Relaxed structures from a DFT study of C on O's site in SrTiO3 (Pm-3m)

They can include metastable forms and reference structures, such as a clean host or a free molecule. Learned potentials proposed many of the starting structures, and made any amorphous part.

A periodic cell (CO77Sr26Ti26, charge +2), relaxed in r2SCAN:
130
Lattice="11.72 3.9067 0 0 11.72 -3.9067 3.9067 0 11.72" pbc="T T T"
O 1.983 7.821 -1.976
Ti 1.953 9.765 -1.958
O 3.892 9.833 -2.028
Ti 5.86 9.784 -1.963
Ti 9.785 9.79 -1.969
O 5.876 11.715 -2.001
O 9.761 11.726 -1.967
O 7.824 13.669 -2.02
Ti 9.779 13.677 -1.957
O 5.822 7.814 -1.941
O 7.808 9.762 -1.887
O 1.845 11.746 -1.932
O 11.715 13.654 -1.899
Sr 7.773 3.807 -0.059
O 9.439 5.863 -0.088
Sr 7.775 7.916 -0.063
Sr 11.723 7.87 -0.077
O 1.965 1.944 0.036
O 5.802 1.962 -0.008
Sr 3.905 3.89 -0.006
O 1.821 5.868 -0.004
O 6.091 5.856 0.016
Sr 3.898 7.831 0.01
O 2.016 9.75 0.001
O 5.784 9.785 -0.011
O 9.867 9.784 -0.014
Sr 3.924 11.717 0.013
Sr 7.825 11.716 -0.009
Sr 11.721 11.703 -0.002
O 9.719 13.671 -0.015
Ti 9.546 5.858 1.718
O 3.9 5.801 1.789
Ti 2.035 1.953 1.946
O 9.738 3.938 1.899
Ti 1.957 5.869 1.934
O 5.834 7.804 1.934
O 9.748 7.796 1.895
Ti 5.871 9.767 1.947
O 7.812 9.755 1.865
O 9.734 11.734 1.939
Ti 9.747 13.647 1.949
O 11.723 13.633 1.923
O 3.94 1.949 2.048
Ti 5.892 1.949 1.951
O 1.851 3.886 1.952
O 5.883 3.905 1.957
Ti 5.835 5.855 2.015
O 1.994 7.801 1.961
Ti 1.982 9.748 1.981
O 3.913 9.782 2.017
Ti 9.779 9.751 1.952
O 5.875 11.72 1.968
O 13.667 15.616 1.962
O 11.716 9.807 2.051
C 11.585 5.866 2.163
O 7.771 5.874 2.35
O 10.91 5.867 3.263
O 5.948 1.926 3.907
O 1.95 1.963 3.945
Sr 7.784 3.821 3.93
Sr 3.913 3.896 3.93
O 2.084 5.853 3.91
O 5.612 5.871 3.922
Sr 3.905 7.832 3.924
Sr 7.781 7.899 3.925
O 5.93 9.761 3.903
O 9.696 9.787 3.886
Sr 3.913 11.72 3.889
Sr 7.802 11.723 3.898
Sr 11.722 11.749 3.91
O 9.805 13.723 3.893
O 13.629 13.663 3.908
Sr 11.82 3.688 4.026
Sr 11.846 8.035 4.022
O 7.865 5.867 5.551
O 9.8 3.967 5.707
O 9.802 7.766 5.692
O 3.928 1.954 5.801
O 5.876 3.913 5.85
Ti 5.906 5.861 5.849
Ti 13.653 5.864 5.818
O 3.915 9.789 5.8
Ti 9.772 9.779 5.849
O 11.723 9.818 5.794
O 9.734 11.72 5.843
Ti 5.839 1.944 5.856
O 7.819 1.979 5.933
O 5.873 7.815 5.873
O 13.676 7.829 5.883
Ti 5.863 9.769 5.857
O 7.818 9.752 5.924
Ti 13.738 9.802 5.887
O 5.869 11.724 5.86
O 13.709 11.728 5.855
O 11.715 13.645 5.903
Ti 9.748 13.677 5.854
Ti 13.677 13.68 5.862
O 3.929 5.865 6.033
Ti 9.765 5.861 6.036
O 11.71 5.866 6.025
O 5.784 1.963 7.834
Sr 3.917 3.909 7.796
Sr 7.783 3.856 7.846
Sr 11.737 3.866 7.816
O 6.072 5.854 7.802
O 9.523 5.869 7.801
O 13.822 5.859 7.801
Sr 3.924 7.829 7.819
Sr 7.792 7.869 7.844
Sr 11.752 7.87 7.81
O 9.824 9.708 7.786
O 5.796 9.789 7.814
O 13.577 9.79 7.816
Sr 3.911 11.668 7.75
Sr 7.819 11.718 7.786
Sr 11.73 11.715 7.8
O 13.735 13.673 7.801
O 11.684 5.885 9.507
O 3.926 5.871 9.635
O 7.796 1.964 9.736
Ti 13.65 5.872 9.66
Ti 5.83 1.946 9.761
O 5.848 3.907 9.776
O 9.775 3.912 9.764
O 13.643 3.908 9.752
Ti 5.891 5.86 9.758
O 13.678 7.82 9.75
O 3.878 1.94 9.906
Ti 9.786 5.868 9.866
O 7.826 5.842 9.956

A periodic cell (CO77Sr26Ti26, charge +4), relaxed in r2SCAN:
130
Lattice="11.72 3.9067 0 0 11.72 -3.9067 3.9067 0 11.72" pbc="T T T"
O 2.178 7.823 -1.952
Ti 1.939 9.605 -1.958
O 7.795 9.647 -1.959
Ti 9.744 9.713 -1.966
Ti 5.835 9.807 -1.963
O 11.719 9.908 -1.956
O 3.848 10.083 -1.957
O 9.565 11.725 -1.971
O 6.053 11.759 -1.963
O 11.73 13.346 -1.97
Ti 9.84 13.527 -1.958
O 7.876 13.961 -1.955
O 5.694 7.846 -1.94
Sr 7.781 3.917 -0.082
Sr 7.746 7.854 -0.063
Sr 11.711 7.86 -0.061
O 1.858 1.887 0.042
O 5.877 1.971 0.003
Sr 3.943 3.936 -0.043
O 1.939 5.843 -0.004
O 9.802 5.832 0.019
O 5.862 5.857 0.001
Sr 3.931 7.802 0.024
O 5.841 9.787 -0.004
O 9.768 9.773 -0.009
O 1.917 9.904 -0.038
Sr 7.797 11.699 0.02
Sr 11.71 11.693 0.041
O 9.797 13.746 -0.026
Sr 3.97 11.707 0.074
O 0.899 0.351 1.949
O 3.87 1.764 1.943
Ti 2.105 2.062 1.947
O 10.417 4.003 1.95
C 11.448 4.812 1.947
Ti 1.923 5.925 1.948
O 3.883 5.881 1.946
Ti 9.625 6.012 1.941
O 1.929 7.817 1.879
O 5.916 7.789 1.932
O 9.836 7.804 1.943
O 7.823 9.752 1.93
Ti 9.759 9.835 1.949
O 9.769 11.723 1.923
O 7.811 13.637 1.927
Ti 5.996 1.979 1.951
O 1.879 3.868 1.963
O 5.702 3.897 1.962
O 7.822 5.678 1.956
Ti 5.793 5.845 1.952
O 3.908 9.712 1.952
Ti 5.872 9.746 1.951
Ti 1.974 9.766 1.983
O 11.712 9.768 1.959
O 1.988 11.714 2.028
O 5.835 11.711 1.978
Ti 9.731 13.682 1.987
O 11.715 13.656 2.014
O 1.871 1.871 3.857
O 5.869 1.951 3.896
O 9.813 5.838 3.871
O 1.951 5.892 3.892
O 5.86 5.884 3.904
Sr 3.911 7.814 3.92
Sr 7.777 7.844 3.947
O 5.886 9.723 3.9
O 9.748 9.774 3.893
Sr 3.907 11.71 3.854
Sr 7.793 11.721 3.905
Sr 11.695 11.738 3.916
O 13.677 13.609 3.901
O 9.715 13.653 3.913
Sr 3.944 3.942 3.953
Sr 7.792 3.909 3.978
Sr 11.709 7.88 3.973
Sr 11.725 3.808 4.326
O 3.901 1.979 5.828
O 5.894 3.908 5.842
O 3.908 5.829 5.848
O 7.819 5.893 5.834
O 9.797 7.817 5.838
O 13.645 7.81 5.795
Ti 5.878 9.735 5.837
O 3.905 9.758 5.798
O 5.898 11.721 5.789
O 11.713 13.626 5.843
Ti 13.636 13.635 5.838
Ti 5.858 1.947 5.854
O 9.731 3.907 5.908
Ti 5.86 5.843 5.861
O 11.719 5.834 5.895
Ti 9.757 5.887 5.869
Ti 13.668 5.881 5.867
O 5.841 7.816 5.914
O 7.808 9.725 5.865
Ti 9.762 9.782 5.851
O 11.714 9.791 5.851
Ti 13.674 9.764 5.855
O 9.713 11.726 5.86
O 13.691 11.717 5.903
Ti 9.748 13.688 5.863
Sr 3.903 11.612 7.386
Sr 7.864 11.711 7.73
O 5.878 1.988 7.806
Sr 3.906 3.894 7.788
Sr 7.814 3.909 7.81
O 5.864 5.848 7.819
O 9.749 5.898 7.815
O 13.671 5.922 7.8
Sr 3.904 7.751 7.753
Sr 7.837 7.793 7.779
Sr 11.697 7.822 7.808
O 13.672 9.74 7.807
O 9.742 9.773 7.812
O 5.83 9.906 7.844
Sr 11.702 11.688 7.773
O 13.689 13.762 7.822
Sr 11.701 3.918 7.861
O 3.899 1.904 9.715
Ti 5.85 1.932 9.739
O 9.835 3.914 9.748
O 13.612 3.912 9.694
Ti 13.659 5.859 9.732
O 7.792 2.025 9.818
O 5.762 3.903 9.79
O 7.807 5.743 9.776
Ti 5.855 5.791 9.758
Ti 9.736 5.883 9.76
O 11.717 5.963 9.769
O 13.769 7.82 9.79

A periodic cell (CO77Sr26Ti26, charge -1, atomic moments summing to 0.6 μB), relaxed in r2SCAN:
130
Lattice="11.72 3.9067 0 0 11.72 -3.9067 3.9067 0 11.72" pbc="T T T"
Sr 11.716 15.606 -3.898
O 2.059 7.791 -1.985
O 3.927 9.819 -1.983
Ti 5.859 9.773 -1.955
Ti 9.757 9.779 -1.957
O 6.001 11.683 -1.977
O 7.818 13.733 -1.988
Ti 9.744 13.7 -1.958
O 5.755 7.788 -1.929
O 7.821 9.614 -1.922
Ti 1.95 9.791 -1.95
O 1.944 11.674 -1.918
O 9.667 11.695 -1.924
O 11.726 13.577 -1.922
O 2.002 1.924 0.001
O 5.852 1.969 -0.005
Sr 3.925 3.906 -0.022
Sr 7.804 3.909 0.008
O 5.858 5.827 -0.004
O 1.915 5.888 -0.003
O 9.722 5.895 -0.001
Sr 3.91 7.819 -0.009
Sr 7.802 7.808 -0.01
Sr 11.721 7.86 -0.041
O 1.982 9.71 0.003
O 9.791 9.73 0.001
O 5.832 9.781 0.002
Sr 3.906 11.703 -0.004
Sr 7.821 11.725 -0.009
Sr 11.717 11.719 -0.008
O 9.739 13.685 0.004
O 2.222 3.938 1.92
O 9.775 3.866 1.917
C 11.721 5.966 1.931
O 3.889 6.065 1.92
O 6.005 7.831 1.935
O 7.797 9.972 1.927
O 2.091 11.725 1.908
O 9.931 11.724 1.931
O 11.717 13.836 1.926
O 3.987 1.764 1.996
Ti 1.96 1.98 1.951
Ti 5.841 1.954 1.955
O 5.705 3.897 1.976
O 7.723 5.708 1.995
Ti 1.979 5.837 1.952
Ti 5.865 5.86 1.956
Ti 9.762 5.883 1.952
O 1.775 7.82 1.994
O 9.494 7.85 1.984
O 3.897 9.626 1.984
O 11.71 9.574 1.982
Ti 1.957 9.742 1.956
Ti 9.765 9.738 1.957
Ti 5.876 9.76 1.954
O 5.687 11.726 1.975
O 7.815 13.518 2
Ti 9.776 13.651 1.954
O 5.924 1.923 3.916
O 1.932 1.998 3.91
Sr 3.917 3.904 3.919
Sr 7.813 3.895 3.901
Sr 11.723 3.892 3.896
O 1.977 5.824 3.911
O 9.782 5.837 3.909
O 5.787 5.88 3.915
Sr 3.909 7.808 3.909
Sr 7.795 7.808 3.923
Sr 11.722 7.846 3.95
O 5.888 9.748 3.909
O 9.732 9.796 3.911
Sr 3.903 11.71 3.906
Sr 7.814 11.712 3.918
Sr 11.718 11.708 3.913
O 9.804 13.648 3.909
O 13.642 13.713 3.906
O 3.907 2.103 5.831
O 6.003 3.903 5.837
O 7.805 5.998 5.823
O 9.897 7.811 5.842
O 3.908 9.895 5.825
O 11.717 9.901 5.832
O 5.994 11.712 5.849
O 13.811 11.714 5.823
Ti 5.864 1.934 5.858
O 9.616 3.908 5.876
O 3.899 5.712 5.908
O 11.715 5.72 5.884
Ti 5.861 5.848 5.86
Ti 9.767 5.842 5.858
Ti 13.678 5.844 5.855
O 5.718 7.809 5.882
O 13.528 7.812 5.905
O 7.811 9.625 5.893
Ti 5.857 9.763 5.864
Ti 9.764 9.758 5.866
Ti 13.68 9.759 5.865
O 9.632 11.713 5.889
O 11.726 13.529 5.885
Ti 9.765 13.669 5.862
Ti 13.67 13.671 5.861
O 5.826 1.968 7.817
Sr 3.909 3.902 7.814
Sr 7.809 3.897 7.811
Sr 11.723 3.902 7.818
O 5.89 5.825 7.81
O 13.706 5.809 7.815
O 9.732 5.87 7.811
Sr 3.904 7.814 7.82
Sr 7.814 7.81 7.819
Sr 11.717 7.805 7.82
O 9.803 9.729 7.813
O 5.828 9.773 7.812
O 13.631 9.796 7.814
Sr 7.813 11.713 7.825
Sr 11.717 11.723 7.816
O 13.715 13.616 7.809
O 7.818 2.071 9.735
O 9.897 3.893 9.745
O 3.905 5.952 9.733
O 11.719 5.964 9.741
O 13.8 7.794 9.726
O 3.907 1.807 9.808
Ti 5.858 1.954 9.77
O 5.738 3.891 9.792
O 13.543 3.895 9.815
O 7.81 5.721 9.785
Ti 5.86 5.875 9.761
Ti 9.766 5.863 9.767
Ti 13.676 5.862 9.77

A periodic cell (CO77Sr26Ti26, charge +1, atomic moments summing to 0.6 μB), relaxed in r2SCAN:
130
Lattice="11.72 3.9067 0 0 11.72 -3.9067 3.9067 0 11.72" pbc="T T T"
O 1.953 7.809 -1.977
O 3.918 9.745 -2.039
Ti 1.959 9.779 -1.962
Ti 5.864 9.78 -1.97
Ti 9.791 9.794 -1.973
O 5.848 11.704 -2.002
O 9.807 11.723 -1.975
O 7.821 13.614 -2.019
Ti 9.762 13.687 -1.965
O 7.822 9.785 -1.887
O 1.996 11.712 -1.941
O 11.724 13.713 -1.913
Sr 7.785 3.81 -0.055
O 9.512 5.866 -0.082
Sr 7.793 7.914 -0.059
O 1.928 1.948 0.04
Sr 3.896 3.887 0.01
O 1.838 5.869 -0.01
O 6.101 5.858 0.009
Sr 3.905 7.84 0.001
Sr 11.717 7.849 -0.04
O 2.024 9.744 -0.002
O 5.793 9.779 -0.017
O 9.872 9.798 -0.021
Sr 3.921 11.723 -0.004
Sr 7.83 11.726 -0.016
Sr 11.729 11.716 -0.01
O 9.726 13.67 -0.019
Ti 9.583 5.856 1.749
O 3.928 5.875 1.78
Ti 5.858 1.949 1.945
O 5.89 3.911 1.944
O 9.652 3.907 1.875
Ti 1.976 5.854 1.93
O 5.889 7.821 1.937
O 9.653 7.831 1.875
Ti 9.777 9.748 1.943
Ti 5.876 9.773 1.94
O 7.814 9.832 1.859
O 9.788 11.743 1.939
Ti 9.766 13.651 1.942
O 11.731 13.671 1.919
Ti 1.961 1.952 1.957
O 3.949 1.957 2.036
O 1.993 3.921 1.953
Ti 5.858 5.861 2.002
O 1.959 7.81 1.957
Ti 1.983 9.745 1.97
O 3.919 9.759 2.014
O 11.726 9.751 2.036
O 1.972 11.716 1.954
O 5.847 11.73 1.959
C 11.593 5.868 2.2
O 7.775 5.87 2.348
O 10.785 5.87 3.334
O 5.95 1.933 3.903
O 1.967 1.96 3.947
Sr 7.79 3.823 3.918
Sr 3.913 3.89 3.912
O 2.095 5.866 3.904
O 5.62 5.867 3.918
Sr 3.91 7.829 3.909
Sr 7.793 7.903 3.913
O 5.94 9.776 3.899
O 9.7 9.794 3.882
Sr 3.917 11.715 3.889
Sr 7.814 11.726 3.895
Sr 11.732 11.735 3.895
O 9.806 13.73 3.894
O 13.631 13.67 3.904
Sr 11.815 3.742 3.982
Sr 11.837 7.987 3.982
O 7.875 5.876 5.543
O 9.796 3.962 5.714
O 9.808 7.776 5.708
O 3.937 1.977 5.808
Ti 5.911 5.862 5.839
Ti 13.677 5.861 5.829
O 3.922 9.778 5.793
Ti 9.785 9.779 5.843
O 11.733 9.81 5.775
O 9.754 11.723 5.838
O 13.706 11.726 5.842
Ti 5.852 1.945 5.853
O 7.829 1.962 5.925
O 5.899 3.915 5.851
O 5.885 7.813 5.861
O 13.676 7.829 5.871
Ti 5.868 9.771 5.856
O 7.83 9.758 5.923
Ti 13.735 9.793 5.872
O 5.869 11.722 5.867
Ti 9.755 13.675 5.854
O 11.721 13.654 5.894
Ti 13.686 13.676 5.858
O 3.936 5.864 6.03
Ti 9.785 5.861 6.014
O 11.726 5.86 6.032
O 5.806 1.958 7.831
Sr 3.928 3.909 7.794
Sr 7.794 3.861 7.844
Sr 11.752 3.864 7.813
O 6.088 5.851 7.797
O 9.544 5.864 7.785
O 13.827 5.861 7.801
Sr 3.925 7.83 7.813
Sr 7.799 7.859 7.836
Sr 11.761 7.862 7.81
O 9.848 9.71 7.782
O 5.805 9.774 7.806
O 13.576 9.786 7.808
Sr 3.899 11.694 7.784
Sr 7.81 11.724 7.804
Sr 11.732 11.716 7.797
O 13.737 13.66 7.793
O 11.701 5.856 9.521
O 3.934 5.843 9.625
Ti 13.657 5.871 9.673
O 13.67 7.819 9.748
Ti 5.834 1.951 9.765
O 7.802 1.954 9.752
O 5.874 3.903 9.774
O 9.773 3.913 9.761
O 13.668 3.905 9.753
Ti 5.889 5.867 9.758
O 9.783 7.803 9.764
O 3.89 1.951 9.87
Ti 9.789 5.867 9.855
O 7.842 5.86 9.95
O 9.727 1.961 11.706

A periodic cell (CO77Sr26Ti26, charge +3, atomic moments summing to 0.7 μB), relaxed in r2SCAN:
130
Lattice="11.72 3.9067 0 0 11.72 -3.9067 3.9067 0 11.72" pbc="T T T"
Ti 1.944 9.626 -1.953
O 7.797 9.64 -1.953
Ti 9.754 9.732 -1.962
Ti 5.843 9.806 -1.959
O 3.849 10.099 -1.954
O 9.566 11.738 -1.958
O 6.073 11.76 -1.953
O 11.735 13.343 -1.959
Ti 9.858 13.566 -1.953
O 7.883 13.97 -1.955
O 2.186 7.837 -1.943
O 5.685 7.851 -1.936
O 11.719 9.925 -1.949
Sr 7.798 3.922 -0.072
Sr 11.72 7.852 -0.061
O 1.9 1.919 0.026
O 5.876 1.962 0.009
Sr 3.944 3.93 -0.037
O 1.937 5.838 -0.001
O 5.877 5.854 0.002
O 9.721 5.856 -0.021
Sr 3.936 7.794 0.032
Sr 7.772 7.835 -0.047
O 5.844 9.784 0
O 9.774 9.763 -0.002
O 1.928 9.886 -0.028
Sr 7.818 11.7 0.026
Sr 11.716 11.69 0.045
O 9.793 13.71 -0.004
Sr 3.973 11.71 0.081
O 0.97 0.318 1.946
C 11.481 4.843 1.948
Ti 5.831 5.834 1.95
O 3.891 5.871 1.945
Ti 9.695 5.965 1.949
O 1.943 7.811 1.89
O 5.917 7.778 1.938
O 9.907 7.772 1.948
O 7.835 9.716 1.933
O 9.766 11.708 1.949
O 7.817 13.64 1.942
O 3.869 1.743 1.951
Ti 2.098 2.033 1.956
Ti 6.002 1.975 1.952
O 1.87 3.855 1.959
O 5.697 3.889 1.963
O 10.395 3.968 1.953
O 7.837 5.665 1.959
Ti 1.94 5.912 1.951
O 3.918 9.714 1.959
Ti 5.882 9.741 1.956
Ti 1.976 9.767 1.979
Ti 9.775 9.819 1.953
O 11.722 9.779 1.965
O 1.99 11.711 2.017
O 5.856 11.703 1.977
Ti 9.745 13.682 1.979
O 11.719 13.652 2.005
O 1.904 1.902 3.876
O 5.878 1.949 3.9
Sr 3.942 3.933 3.949
O 1.958 5.873 3.893
O 5.868 5.873 3.91
O 9.733 5.858 3.919
Sr 3.921 7.809 3.915
Sr 7.793 7.825 3.939
O 5.893 9.727 3.903
O 9.752 9.746 3.899
Sr 3.909 11.717 3.869
Sr 7.805 11.718 3.906
Sr 11.709 11.734 3.914
O 13.678 13.617 3.898
O 9.733 13.653 3.918
Sr 7.804 3.917 3.973
Sr 11.727 7.864 3.973
Sr 11.727 3.829 4.268
O 3.913 1.972 5.834
O 13.65 7.812 5.82
Ti 5.879 9.741 5.843
O 3.909 9.773 5.798
O 5.906 11.724 5.803
O 11.719 13.62 5.848
Ti 13.649 13.642 5.841
Ti 5.867 1.948 5.862
O 5.893 3.907 5.853
O 9.737 3.901 5.907
O 3.908 5.823 5.853
Ti 5.87 5.849 5.864
O 11.719 5.834 5.886
O 7.806 5.891 5.876
Ti 9.758 5.883 5.857
Ti 13.675 5.878 5.877
O 5.834 7.819 5.904
O 9.796 7.816 5.865
O 7.81 9.722 5.869
Ti 9.77 9.774 5.854
O 11.717 9.793 5.852
Ti 13.684 9.764 5.856
O 9.715 11.72 5.856
O 13.702 11.712 5.875
Ti 9.76 13.688 5.858
Sr 3.9 11.63 7.448
Sr 7.869 11.713 7.733
O 5.875 1.979 7.81
Sr 3.906 3.89 7.799
Sr 7.82 3.909 7.814
O 5.849 5.862 7.827
O 9.737 5.889 7.822
O 13.681 5.909 7.797
Sr 3.904 7.762 7.758
Sr 7.837 7.797 7.783
Sr 11.706 7.819 7.805
O 9.749 9.782 7.818
O 13.673 9.763 7.81
O 5.834 9.882 7.841
Sr 11.723 11.698 7.778
O 13.696 13.72 7.81
Sr 11.71 3.923 7.851
O 3.903 1.901 9.737
O 13.609 3.912 9.703
Ti 9.746 5.884 9.749
O 11.706 5.976 9.731
Ti 5.856 1.936 9.754
O 7.801 2.028 9.802
O 5.758 3.911 9.774
O 9.844 3.913 9.759
O 7.805 5.741 9.783
Ti 5.861 5.798 9.761
Ti 13.66 5.867 9.758
O 13.777 7.831 9.766

A periodic cell (CO35Sr12Ti12, charge -2), relaxed in r2SCAN:
60
Lattice="3.9067 7.8133 3.9067 3.9067 3.9067 -7.8133 -3.9067 7.8133 -3.9067" pbc="T T T"
Ti 1.877 13.674 -9.768
O -0.011 9.814 -9.735
O 1.966 9.758 -7.813
Sr 0.003 11.72 -7.813
O 2.027 13.681 -7.785
Ti 2.029 5.861 -5.863
C 3.907 5.864 -5.87
O -1.958 7.834 -5.874
O 3.918 9.711 -5.866
O 0.009 9.812 -5.914
Ti 1.951 9.751 -5.859
O 1.989 11.72 -5.863
O 5.837 11.726 -5.854
O -0.001 13.653 -5.909
Ti 1.966 13.674 -5.883
O 3.908 13.679 -5.875
O 5.835 15.627 -5.873
O 1.851 7.852 -5.847
Ti -1.943 9.771 -5.838
Ti 5.851 13.673 -5.835
O 1.969 15.621 -5.847
O 1.841 5.849 -3.872
Sr 0 7.812 -3.906
Sr 3.908 7.82 -3.9
O -1.813 9.762 -3.94
O 1.959 9.783 -3.913
O 5.871 9.758 -3.906
Sr 0.007 11.72 -3.903
Sr 3.904 11.727 -3.9
O 1.918 13.666 -3.917
O 5.764 13.685 -3.934
Sr 3.903 15.622 -3.901
Ti -1.952 5.877 -1.954
Ti 1.945 5.857 -1.973
O 1.967 7.793 -1.957
O 3.91 9.724 -1.966
O 5.743 11.688 -1.961
O -1.827 11.752 -1.963
O -0.003 13.726 -1.965
Ti 1.976 13.677 -1.964
O 3.82 13.69 -1.96
O 0.004 1.965 -1.878
O 1.95 3.907 -1.943
O -0.008 5.824 -1.924
O -1.857 7.776 -1.948
O 0.086 9.74 -1.914
Ti 1.93 9.764 -1.941
Ti 5.834 9.787 -1.948
O 1.948 11.72 -1.945
Sr -0.001 3.913 -0.003
O 1.965 5.875 -0.001
Sr 0.006 7.817 -0.004
Sr 3.906 7.813 0
O 2.016 9.761 0.012
O 5.825 9.769 0.002
Sr 0.002 11.719 -0.007
Sr 3.903 11.723 -0.005
O 1.924 13.673 0.007
Sr 0 15.616 -0.005
Ti 1.98 5.84 1.949

A periodic cell (CO77Sr26Ti26, charge -2), relaxed in r2SCAN:
130
Lattice="11.72 3.9067 0 0 11.72 -3.9067 3.9067 0 11.72" pbc="T T T"
O 1.931 7.804 -1.953
O 3.924 9.702 -1.954
O 5.875 11.69 -1.951
O 7.828 13.611 -1.959
Ti 1.96 9.786 -1.946
Ti 5.862 9.761 -1.949
O 7.82 9.753 -1.944
Ti 9.766 9.771 -1.95
O 11.715 9.752 -1.949
O 2.06 11.677 -1.949
O 9.79 11.709 -1.948
Ti 9.752 13.696 -1.949
O 11.728 13.707 -1.945
O 2.075 1.946 -0.031
Sr 3.909 3.896 0.021
Sr 7.811 3.922 0.019
O 1.946 5.87 0
O 5.829 5.857 -0.01
O 9.656 5.861 -0.032
Sr 3.904 7.81 0.005
Sr 7.81 7.797 0.017
Sr 11.723 7.82 -0.002
O 1.96 9.755 0.007
O 5.859 9.767 0.005
O 9.764 9.769 0.004
Sr 3.911 11.734 -0.008
Sr 7.819 11.724 0.004
Sr 11.718 11.72 0.005
O 9.767 13.668 0.01
O 4.003 1.926 1.97
Ti 5.84 1.949 1.96
Ti 1.882 1.953 1.959
O 2.067 3.939 1.956
O 5.859 3.906 1.96
O 9.658 3.872 1.954
Ti 1.97 5.836 1.958
O 3.894 5.925 1.96
Ti 5.882 5.863 1.956
O 7.718 5.881 1.96
Ti 9.836 5.861 1.956
C 11.72 5.861 1.954
O 1.926 7.822 1.965
O 5.852 7.841 1.958
O 9.656 7.855 1.965
Ti 9.761 9.746 1.959
O 11.714 9.726 1.961
Ti 1.953 9.759 1.96
O 3.901 9.773 1.961
Ti 5.861 9.77 1.957
O 7.797 9.833 1.959
O 5.835 11.73 1.962
O 9.793 11.728 1.959
O 7.824 13.664 1.99
Ti 9.772 13.668 1.961
O 11.725 13.691 1.954
O 2.053 1.956 3.948
O 5.904 1.951 3.927
Sr 3.91 3.889 3.895
Sr 7.812 3.915 3.894
Sr 11.717 3.901 3.917
O 5.825 5.863 3.926
O 9.656 5.859 3.949
Sr 3.905 7.815 3.906
Sr 7.806 7.798 3.895
Sr 11.722 7.816 3.918
O 5.865 9.77 3.911
O 9.764 9.778 3.918
O 13.666 9.771 3.92
Sr 3.906 11.727 3.914
Sr 7.816 11.725 3.907
Sr 11.723 11.716 3.903
O 9.806 13.667 3.908
O 13.674 13.671 3.91
Ti 9.752 5.857 5.843
O 11.715 5.86 5.839
Ti 13.685 5.859 5.846
O 3.923 1.969 5.899
Ti 5.862 1.951 5.874
O 5.866 3.909 5.869
O 9.759 3.906 5.875
O 13.676 3.908 5.87
O 3.895 5.856 5.876
Ti 5.855 5.857 5.867
O 7.788 5.867 5.905
O 5.854 7.813 5.864
O 9.764 7.817 5.868
O 13.665 7.819 5.879
O 3.91 9.758 5.853
Ti 5.858 9.765 5.861
O 7.813 9.764 5.868
Ti 9.768 9.764 5.867
O 11.717 9.773 5.871
Ti 13.675 9.764 5.869
O 5.864 11.713 5.858
O 9.77 11.718 5.869
O 13.675 11.719 5.862
Ti 9.771 13.674 5.861
O 11.732 13.674 5.862
Ti 13.674 13.673 5.861
O 5.858 1.953 7.823
Sr 3.907 3.899 7.825
Sr 7.811 3.907 7.818
Sr 11.723 3.915 7.811
O 5.832 5.861 7.822
O 9.755 5.861 7.815
O 13.683 5.856 7.819
Sr 3.905 7.813 7.829
Sr 7.811 7.805 7.823
Sr 11.721 7.802 7.815
O 5.858 9.755 7.812
O 9.768 9.758 7.819
O 13.666 9.773 7.82
Sr 3.906 11.714 7.813
Sr 7.821 11.732 7.837
Sr 11.723 11.716 7.822
O 9.791 13.671 7.803
O 13.69 13.661 7.81
O 7.838 1.946 9.719
O 11.705 5.844 9.723
O 3.913 1.949 9.811
Ti 5.873 1.953 9.794
O 5.866 3.906 9.768
O 9.762 3.902 9.765
O 13.683 3.898 9.764
Ti 5.856 5.868 9.771
O 7.803 5.865 9.752
Ti 9.765 5.859 9.763
Ti 13.667 5.858 9.788
O 9.789 7.801 9.771
O 13.676 7.809 9.761
